Relaxed structures: AgGaS2

In AgGaS2, one Ga atom in 10 was replaced by Mo, Ru or W. All runs used one cell of 40 atoms, in which the atoms and the lattice relaxed.

AgGaS2 (I-42d), relaxed in B3LYP:
{"group": "I-42d", "cell": {"a": 5.864, "c": 10.64}, "sites": [["Ag", "4a", 0, 0, 0], ["Ga", "4b", 0, 0, 0.5], ["S", "8d", 0.2064, 0.75, 0.625]]}

Mo substituting for Ga in AgGaS2 (I-42d), 1 in 10, spin-polarized, relaxed in HSE06:
{"group": "I-4", "cell": {"a": 12.881, "c": 10.539}, "sites": [["Ag", "2b", 0, 0, 0.5], ["Ag", "2d", 0, 0.5, 0.75], ["Ag", "8g", 0.0975, 0.8015, 0.2465], ["Ag", "8g", 0.098, 0.3022, 0.0003], ["Ga", "2a", 0, 0, 0], ["Ga", "8g", 0.101, 0.8005, 0.7496], ["Ga", "8g", 0.1023, 0.2976, 0.5038], ["Mo", "2c", 0, 0.5, 0.25], ["S", "8g", 0.0326, 0.1426, 0.8762], ["S", "8g", 0.0412, 0.6672, 0.626], ["S", "8g", 0.0608, 0.6337, 0.1227], ["S", "8g", 0.0659, 0.1578, 0.3757], ["S", "8g", 0.2369, 0.744, 0.872]]}

Mo substituting for Ga in AgGaS2 (I-42d), 1 in 10, spin-polarized, relaxed in PBEsol:
{"group": "I-4", "cell": {"a": 12.61, "c": 10.574}, "sites": [["Ag", "2b", 0, 0, 0.5], ["Ag", "2d", 0, 0.5, 0.75], ["Ag", "8g", 0.0962, 0.303, 0.0018], ["Ag", "8g", 0.0975, 0.8025, 0.246], ["Ga", "2a", 0, 0, 0], ["Ga", "8g", 0.1013, 0.8003, 0.7492], ["Ga", "8g", 0.1029, 0.2976, 0.5038], ["Mo", "2c", 0, 0.5, 0.25], ["S", "8g", 0.036, 0.1453, 0.8769], ["S", "8g", 0.0432, 0.6634, 0.6255], ["S", "8g", 0.0593, 0.6361, 0.126], ["S", "8g", 0.0622, 0.1561, 0.3754], ["S", "8g", 0.241, 0.7465, 0.8719]]}

Mo substituting for Ga in AgGaS2 (I-42d), 1 in 10, spin-polarized, relaxed in r2SCAN:
{"group": "I-4", "cell": {"a": 12.842, "c": 10.48}, "sites": [["Ag", "2b", 0, 0, 0.5], ["Ag", "2c", 0, 0.5, 0.25], ["Ag", "8g", 0.097, 0.6971, 0.9994], ["Ag", "8g", 0.0972, 0.1981, 0.7545], ["Ga", "2a", 0, 0, 0], ["Ga", "8g", 0.1013, 0.1994, 0.2505], ["Ga", "8g", 0.1027, 0.7027, 0.4958], ["Mo", "2d", 0, 0.5, 0.75], ["S", "8g", 0.033, 0.8568, 0.1235], ["S", "8g", 0.0414, 0.3332, 0.3739], ["S", "8g", 0.0609, 0.3657, 0.8766], ["S", "8g", 0.0651, 0.8425, 0.6243], ["S", "8g", 0.2381, 0.2551, 0.1282]]}

Mo substituting for Ga in AgGaS2 (I-42d), 1 in 10, spin-polarized, relaxed in r2SCAN+D3(BJ):
{"group": "I-4", "cell": {"a": 12.779, "c": 10.407}, "sites": [["Ag", "2b", 0, 0, 0.5], ["Ag", "2c", 0, 0.5, 0.25], ["Ag", "8g", 0.0968, 0.6968, 0.9992], ["Ag", "8g", 0.0971, 0.1977, 0.7549], ["Ga", "2a", 0, 0, 0], ["Ga", "8g", 0.1015, 0.1995, 0.2504], ["Ga", "8g", 0.1028, 0.7029, 0.4955], ["Mo", "2d", 0, 0.5, 0.75], ["S", "8g", 0.0331, 0.8564, 0.1232], ["S", "8g", 0.0416, 0.3336, 0.3738], ["S", "8g", 0.0611, 0.3652, 0.8765], ["S", "8g", 0.0648, 0.8427, 0.6243], ["S", "8g", 0.2387, 0.2548, 0.1283]]}

Mo substituting for Ga in AgGaS2 (I-42d), 1 in 10, spin-polarized, relaxed in B3LYP:
{"group": "I-4", "cell": {"a": 13.097, "c": 10.72}, "sites": [["Ag", "2b", 0, 0, 0.5], ["Ag", "2d", 0, 0.5, 0.75], ["Ag", "8g", 0.0978, 0.8015, 0.2477], ["Ag", "8g", 0.0986, 0.3017, 0.9998], ["Ga", "2a", 0, 0, 0], ["Ga", "8g", 0.1009, 0.8006, 0.7496], ["Ga", "8g", 0.1021, 0.298, 0.5034], ["Mo", "2c", 0, 0.5, 0.25], ["S", "8g", 0.0317, 0.1418, 0.8759], ["S", "8g", 0.0407, 0.6683, 0.6261], ["S", "8g", 0.0608, 0.6326, 0.1228], ["S", "8g", 0.0672, 0.1584, 0.3757], ["S", "8g", 0.2353, 0.7432, 0.8723]]}

Ru substituting for Ga in AgGaS2 (I-42d), 1 in 10, spin-polarized, relaxed in HSE06:
{"group": "I-4", "cell": {"a": 12.787, "c": 10.637}, "sites": [["Ag", "2b", 0, 0, 0.5], ["Ag", "2d", 0, 0.5, 0.75], ["Ag", "8g", 0.0978, 0.7921, 0.2429], ["Ag", "8g", 0.0997, 0.299, 0.9949], ["Ga", "2a", 0, 0, 0], ["Ga", "8g", 0.0998, 0.2996, 0.5053], ["Ga", "8g", 0.1013, 0.8029, 0.7503], ["Ru", "2c", 0, 0.5, 0.25], ["S", "8g", 0.0351, 0.1402, 0.8731], ["S", "8g", 0.0429, 0.6679, 0.6287], ["S", "8g", 0.0554, 0.6284, 0.1169], ["S", "8g", 0.0639, 0.1602, 0.3754], ["S", "8g", 0.2359, 0.744, 0.8739]]}

Ru substituting for Ga in AgGaS2 (I-42d), 1 in 10, spin-polarized, relaxed in PBEsol:
{"group": "I-4", "cell": {"a": 12.598, "c": 10.531}, "sites": [["Ag", "2b", 0, 0, 0.5], ["Ag", "2d", 0, 0.5, 0.75], ["Ag", "8g", 0.095, 0.301, 0.0022], ["Ag", "8g", 0.0985, 0.8, 0.2446], ["Ga", "2a", 0, 0, 0], ["Ga", "8g", 0.1015, 0.8001, 0.7487], ["Ga", "8g", 0.1018, 0.3001, 0.502], ["Ru", "2c", 0, 0.5, 0.25], ["S", "8g", 0.0363, 0.1447, 0.8757], ["S", "8g", 0.0442, 0.6628, 0.6245], ["S", "8g", 0.0571, 0.6344, 0.1281], ["S", "8g", 0.0618, 0.157, 0.3753], ["S", "8g", 0.24, 0.7456, 0.8735]]}

Ru substituting for Ga in AgGaS2 (I-42d), 1 in 10, spin-polarized, relaxed in r2SCAN:
{"group": "I-4", "cell": {"a": 12.747, "c": 10.576}, "sites": [["Ag", "2b", 0, 0, 0.5], ["Ag", "2d", 0, 0.5, 0.75], ["Ag", "8g", 0.0976, 0.7921, 0.2415], ["Ag", "8g", 0.0983, 0.2989, 0.9951], ["Ga", "2a", 0, 0, 0], ["Ga", "8g", 0.1002, 0.2997, 0.5059], ["Ga", "8g", 0.1018, 0.8031, 0.7498], ["Ru", "2c", 0, 0.5, 0.25], ["S", "8g", 0.0354, 0.1404, 0.8727], ["S", "8g", 0.0434, 0.6674, 0.6287], ["S", "8g", 0.0555, 0.6292, 0.1174], ["S", "8g", 0.063, 0.1601, 0.3758], ["S", "8g", 0.2371, 0.7448, 0.8736]]}

Ru substituting for Ga in AgGaS2 (I-42d), 1 in 10, spin-polarized, relaxed in r2SCAN+D3(BJ):
{"group": "I-4", "cell": {"a": 12.681, "c": 10.51}, "sites": [["Ag", "2b", 0, 0, 0.5], ["Ag", "2d", 0, 0.5, 0.75], ["Ag", "8g", 0.0977, 0.7918, 0.2411], ["Ag", "8g", 0.0983, 0.2987, 0.9945], ["Ga", "2a", 0, 0, 0], ["Ga", "8g", 0.1002, 0.2996, 0.5062], ["Ga", "8g", 0.102, 0.8033, 0.7498], ["Ru", "2c", 0, 0.5, 0.25], ["S", "8g", 0.0357, 0.1404, 0.8724], ["S", "8g", 0.0436, 0.6672, 0.6289], ["S", "8g", 0.0552, 0.6294, 0.1167], ["S", "8g", 0.0623, 0.1601, 0.3758], ["S", "8g", 0.2377, 0.7451, 0.8736]]}

Ru substituting for Ga in AgGaS2 (I-42d), 1 in 10, spin-polarized, relaxed in B3LYP:
{"group": "I-4", "cell": {"a": 13.012, "c": 10.801}, "sites": [["Ag", "2b", 0, 0, 0.5], ["Ag", "2d", 0, 0.5, 0.75], ["Ag", "8g", 0.0978, 0.7934, 0.2446], ["Ag", "8g", 0.0998, 0.2992, 0.9954], ["Ga", "2a", 0, 0, 0], ["Ga", "8g", 0.0999, 0.2998, 0.5051], ["Ga", "8g", 0.1011, 0.8024, 0.7501], ["Ru", "2c", 0, 0.5, 0.25], ["S", "8g", 0.0336, 0.1399, 0.8735], ["S", "8g", 0.0421, 0.6688, 0.6283], ["S", "8g", 0.0563, 0.6281, 0.1176], ["S", "8g", 0.0656, 0.1605, 0.3757], ["S", "8g", 0.2345, 0.7432, 0.8738]]}

W substituting for Ga in AgGaS2 (I-42d), 1 in 10, spin-polarized, relaxed in HSE06:
{"group": "I-4", "cell": {"a": 12.886, "c": 10.537}, "sites": [["Ag", "2b", 0, 0, 0.5], ["Ag", "2d", 0, 0.5, 0.75], ["Ag", "8g", 0.0977, 0.8028, 0.2468], ["Ag", "8g", 0.0978, 0.3023, 0.0006], ["Ga", "2a", 0, 0, 0], ["Ga", "8g", 0.1013, 0.8004, 0.7494], ["Ga", "8g", 0.1023, 0.2977, 0.5038], ["S", "8g", 0.0322, 0.1429, 0.8766], ["S", "8g", 0.0413, 0.6671, 0.6259], ["S", "8g", 0.0607, 0.6335, 0.1245], ["S", "8g", 0.066, 0.1578, 0.3757], ["S", "8g", 0.237, 0.7441, 0.872], ["W", "2c", 0, 0.5, 0.25]]}

W substituting for Ga in AgGaS2 (I-42d), 1 in 10, spin-polarized, relaxed in PBEsol:
{"group": "I-4", "cell": {"a": 12.612, "c": 10.588}, "sites": [["Ag", "2b", 0, 0, 0.5], ["Ag", "2d", 0, 0.5, 0.75], ["Ag", "8g", 0.0963, 0.3031, 0.0017], ["Ag", "8g", 0.0977, 0.8036, 0.2464], ["Ga", "2a", 0, 0, 0], ["Ga", "8g", 0.1015, 0.8002, 0.7491], ["Ga", "8g", 0.1028, 0.2975, 0.5042], ["S", "8g", 0.0356, 0.1455, 0.8772], ["S", "8g", 0.0434, 0.6633, 0.6256], ["S", "8g", 0.059, 0.6359, 0.1271], ["S", "8g", 0.0622, 0.1561, 0.3755], ["S", "8g", 0.2412, 0.7467, 0.8717], ["W", "2c", 0, 0.5, 0.25]]}

W substituting for Ga in AgGaS2 (I-42d), 1 in 10, spin-polarized, relaxed in r2SCAN:
{"group": "I-4", "cell": {"a": 12.846, "c": 10.48}, "sites": [["Ag", "2b", 0, 0, 0.5], ["Ag", "2c", 0, 0.5, 0.25], ["Ag", "8g", 0.0967, 0.697, 0.9992], ["Ag", "8g", 0.0976, 0.1968, 0.7538], ["Ga", "2a", 0, 0, 0], ["Ga", "8g", 0.1016, 0.1995, 0.2506], ["Ga", "8g", 0.1026, 0.7025, 0.4958], ["S", "8g", 0.0325, 0.8565, 0.1231], ["S", "8g", 0.0416, 0.3334, 0.3739], ["S", "8g", 0.0608, 0.366, 0.8747], ["S", "8g", 0.0652, 0.8425, 0.6243], ["S", "8g", 0.2381, 0.255, 0.128], ["W", "2d", 0, 0.5, 0.75]]}

W substituting for Ga in AgGaS2 (I-42d), 1 in 10, spin-polarized, relaxed in r2SCAN+D3(BJ):
{"group": "I-4", "cell": {"a": 12.783, "c": 10.407}, "sites": [["Ag", "2b", 0, 0, 0.5], ["Ag", "2c", 0, 0.5, 0.25], ["Ag", "8g", 0.0965, 0.6967, 0.999], ["Ag", "8g", 0.0974, 0.1966, 0.7545], ["Ga", "2a", 0, 0, 0], ["Ga", "8g", 0.1017, 0.1995, 0.2506], ["Ga", "8g", 0.1028, 0.7028, 0.4955], ["S", "8g", 0.0326, 0.8561, 0.1229], ["S", "8g", 0.0417, 0.3337, 0.3739], ["S", "8g", 0.061, 0.3655, 0.8749], ["S", "8g", 0.0648, 0.8426, 0.6243], ["S", "8g", 0.2388, 0.2547, 0.1282], ["W", "2d", 0, 0.5, 0.75]]}

W substituting for Ga in AgGaS2 (I-42d), 1 in 10, spin-polarized, relaxed in B3LYP:
{"group": "I-4", "cell": {"a": 13.097, "c": 10.715}, "sites": [["Ag", "2b", 0, 0, 0.5], ["Ag", "2d", 0, 0.5, 0.75], ["Ag", "8g", 0.098, 0.8024, 0.248], ["Ag", "8g", 0.0984, 0.3019, 0.9997], ["Ga", "2a", 0, 0, 0], ["Ga", "8g", 0.1012, 0.8006, 0.7495], ["Ga", "8g", 0.1022, 0.2985, 0.5033], ["S", "8g", 0.0312, 0.142, 0.8761], ["S", "8g", 0.0408, 0.6684, 0.6263], ["S", "8g", 0.0604, 0.6322, 0.1247], ["S", "8g", 0.0672, 0.1584, 0.3758], ["S", "8g", 0.2355, 0.7434, 0.8722], ["W", "2c", 0, 0.5, 0.25]]}
